Relaxed structures: Cu3Al

One point defect at a time was put into Cu3Al: Cu vacancy; Al-on-Cu antisite; H interstitial. The perfect cell has 24 atoms. Its lattice was held, and the atoms relaxed.

A neutral Cu vacancy in Cu3Al (P63/mmc), 24-atom cell, relaxed in r2SCAN:
23
Lattice="5.1551 0 4.1903 -2.5776 4.4645 4.1903 -2.5776 -4.4645 4.1903" pbc="T T T"
Cu -1.281 -0.731 3.139
Cu 1.27 -0.719 3.145
Cu 0.026 1.482 3.132
Cu -1.305 -3.757 5.214
Al -2.502 -1.498 5.249
Al 2.502 -1.498 5.227
Cu -1.27 0.723 5.219
Cu 3.862 0.735 5.228
Al 0 2.957 5.238
Cu 1.27 0.723 5.256
Cu -2.607 2.975 5.254
Cu 2.578 -2.96 7.333
Al -0.011 -2.94 7.284
Cu -3.876 -0.742 7.329
Cu -1.27 -0.719 7.331
Cu 1.281 -0.731 7.337
Cu -0.026 1.482 7.344
Al 2.578 1.494 7.333
Cu 1.299 3.723 7.338
Al -2.566 1.525 7.382
Cu 0.029 -1.489 9.413
Cu 1.293 0.735 9.438
Cu -1.273 0.707 9.453

A neutral Cu vacancy in Cu3Al (P63/mmc), 24-atom cell, relaxed in PBEsol:
23
Lattice="5.1415 0 4.1788 -2.5708 4.4527 4.1788 -2.5708 -4.4527 4.1788" pbc="T T T"
Cu -1.276 -0.727 3.129
Cu 1.264 -0.717 3.136
Cu 0.024 1.478 3.122
Cu -1.306 -3.752 5.2
Al -2.487 -1.494 5.233
Al 2.487 -1.494 5.214
Cu -1.263 0.721 5.207
Cu 1.263 0.721 5.24
Cu 3.85 0.733 5.211
Al 0 2.95 5.224
Cu -2.601 2.967 5.239
Cu 2.571 -2.954 7.313
Al -0.01 -2.928 7.255
Cu -3.866 -0.74 7.307
Cu -1.264 -0.717 7.311
Cu 1.276 -0.727 7.318
Cu -0.024 1.478 7.325
Al 2.571 1.489 7.313
Cu 1.295 3.713 7.319
Al -2.561 1.524 7.371
Cu 0.031 -1.486 9.387
Cu -1.265 0.701 9.426
Cu 1.291 0.733 9.415

A neutral Al-on-Cu antisite in Cu3Al (P63/mmc), 24-atom cell, relaxed in r2SCAN:
24
Lattice="5.1551 0 4.1903 -2.5776 4.4645 4.1903 -2.5776 -4.4645 4.1903" pbc="T T T"
Cu 1.278 -0.75 3.143
Cu -1.284 -0.761 3.156
Cu 0.005 1.475 3.153
Cu -1.271 -3.686 5.241
Al -2.664 -1.479 5.248
Al 2.664 -1.479 5.228
Al 0 -1.393 5.238
Cu -1.309 0.743 5.219
Cu -2.553 2.99 5.24
Al 0 2.975 5.238
Cu 1.309 0.743 5.257
Cu 3.92 0.729 5.258
Cu 2.578 -2.995 7.333
Cu 1.284 -0.761 7.32
Cu -3.884 -0.74 7.347
Cu -1.278 -0.75 7.332
Al -2.583 1.445 7.269
Cu -0.005 1.475 7.323
Al 2.578 1.485 7.333
Cu 1.307 3.724 7.319
Al 0.005 -3.019 7.397
Cu -0.025 -1.474 9.426
Cu 1.235 0.729 9.408
Cu -1.307 0.778 9.425

A neutral Al-on-Cu antisite in Cu3Al (P63/mmc), 24-atom cell, relaxed in PBEsol:
24
Lattice="5.1415 0 4.1788 -2.5708 4.4527 4.1788 -2.5708 -4.4527 4.1788" pbc="T T T"
Cu -1.279 -0.757 3.147
Cu 1.275 -0.748 3.134
Cu 0.007 1.468 3.144
Cu -1.268 -3.678 5.226
Al -2.66 -1.476 5.234
Al 2.66 -1.476 5.213
Al 0 -1.384 5.224
Cu -1.306 0.743 5.204
Cu 1.306 0.743 5.243
Cu 3.912 0.725 5.244
Cu -2.546 2.984 5.226
Al 0 2.966 5.224
Al -2.577 1.44 7.247
Cu 2.571 -2.987 7.313
Cu 1.28 -0.757 7.3
Cu -3.876 -0.738 7.327
Cu -1.275 -0.748 7.313
Cu -0.007 1.468 7.303
Al 2.571 1.481 7.313
Cu 1.305 3.715 7.299
Al 0.006 -3.013 7.379
Cu -0.025 -1.469 9.4
Cu 1.23 0.725 9.382
Cu -1.303 0.774 9.399

A neutral H interstitial in Cu3Al (P63/mmc), 24-atom cell, relaxed in r2SCAN:
{"group": "R-3", "cell": {"a": 8.929, "c": 12.571}, "sites": [["Al", "18f", 0.0002, 0.3358, 0.5834], ["Cu", "18f", 0.0005, 0.8348, 0.2502], ["Cu", "18f", 0.0006, 0.8313, 0.5848], ["Cu", "18f", 0.0012, 0.1654, 0.0835], ["H", "3b", 0, 0, 0.5]]}

A neutral H interstitial in Cu3Al (P63/mmc), 24-atom cell, relaxed in PBEsol:
{"group": "R-3", "cell": {"a": 8.905, "c": 12.536}, "sites": [["Al", "18f", 0.0003, 0.3356, 0.5832], ["Cu", "18f", 0.0003, 0.8349, 0.2502], ["Cu", "18f", 0.0005, 0.8313, 0.5849], ["Cu", "18f", 0.001, 0.1652, 0.0835], ["H", "3b", 0, 0, 0.5]]}
